Crystal record: Ru4GeSn3 (R3)

Ru4GeSn3 was derived from Ru4GeSi3 (R3; itself made from RuSi by substitution) by replacing Si by Sn.

Method
The geometry is from PBE (VASP, 520 eV cutoff) under symmetry constraints. Values from the machine-learned potential SevenNet-l3i5 and LDA (Quantum ESPRESSO) follow a separate relaxation.

Computing times, on virtual CPUs of a shared server
Method | k-points | One run
PBE (VASP) | 6×6×6 | not given
LDA (Quantum ESPRESSO) | 6×6×6 | 2.4 min on 8 CPUs
r2SCAN (VASP) | 6×6×6 | not given
SevenNet-l3i5 | n/a | under 1 s on 1 CPU
One run is the wall time to compute the 8-atom cell from scratch, at fixed geometry with those k-points, plus any analysis of its bands, orbitals and charges, which differs between methods.

Structure
data_Ru4GeSn3
_symmetry_space_group_name_H-M 'R3'
_symmetry_Int_Tables_number 146
_cell_length_a 7.329
_cell_length_b 7.329
_cell_length_c 8.712
_cell_angle_alpha 90
_cell_angle_beta 90
_cell_angle_gamma 120
loop_
_atom_site_label
_atom_site_fract_x
_atom_site_fract_y
_atom_site_fract_z
Sn1 0.05 0.2739 0.1159
Ge1 0 0 0.6645
Ru1 0.6487 0.0825 0.2055
Ru2 0 0 0.3712

Stability
At 0 K, SevenNet-l3i5 finds no imaginary vibration in a supercell of 64 atoms.

Properties
Property | PBE | SevenNet-l3i5 | LDA
Formation energy (eV/atom) | −0.049 | −0.082 | −0.082
Volume per atom (Å³) | 16.89 | 17.15 | 15.87
Bulk modulus (GPa) | n/a | 129 | n/a

It has no band gap in PBE.